Crystal record: Sn3Sc6Te11Se (Cm)

This crystal was modelled from SnSb2Te4 (R-3m) by replacing 8.33% of the Te by Se in an ordered pattern, then replacing Sb by Sc.

Method
We optimised the atoms and lattice with plane-wave r2SCAN+rVV10 in VASP, keeping the symmetry. We then ran the hybrid HSE06 (VASP) and the hybrid HSEsol (VASP) on the result. For comparison we relaxed it with rev-vdW-DF2 (Quantum ESPRESSO).

Computing times, on virtual CPUs of a shared Intel Xeon server
Method | k-points | One run
r2SCAN+rVV10 (VASP) | 5×5×2 | not given
rev-vdW-DF2 (Quantum ESPRESSO) | 5×5×2 | 18 min on 16 CPUs
HSE06 (VASP) | 3×3×1 | not given
HSEsol (VASP) | 3×3×1 | not given
One run is the wall time to compute the 21-atom cell from scratch, at fixed geometry with those k-points, plus any analysis of its bands, orbitals and charges, which differs between methods.

Spin-orbit coupling is left out of the properties listed below, though the crystal holds Te. HSEsol is HSE06's screened hybrid on PBEsol in place of PBE.

Structure
The crystal is monoclinic, Cm (No. 8), with a = 7.295 Å, b = 12.635 Å, c = 14.113 Å, β = 99.9°. Its sites are Sn 2a (0.999, 0, 0.9971), 4b (0.000, 0.3334, 0.9998); Sc 4b (0.068, 0.1613, 0.7210), 2a (0.584, 0, 0.7210), 4b (0.426, 0.3330, 0.2760), 2a (0.425, 0, 0.2760); Se 2a (0.878, 0, 0.6349); Te 4b (0.372, 0.1667, 0.6176), 4b (0.128, 0.3337, 0.3827), 2a (0.127, 0, 0.3826), 2a (0.714, 0, 0.1408), 4b (0.213, 0.1663, 0.1409), 4b (0.284, 0.3315, 0.8572), 2a (0.290, 0, 0.8572). Sn has 6 Te at 3.12 to 3.14 Å.

Properties
Property | Method and value
Band gap (eV) | r2SCAN+rVV10 gives 0.50, HSE06 gives 0.80, rev-vdW-DF2 gives 0.32, HSEsol gives 0.76
Formation energy (eV/atom) | r2SCAN+rVV10 gives −1.080, rev-vdW-DF2 gives −0.955
Volume per atom (Å³) | r2SCAN+rVV10 gives 30.51, rev-vdW-DF2 gives 30.27

In r2SCAN+rVV10 the gap is indirect; the conduction edge is mainly Sc d.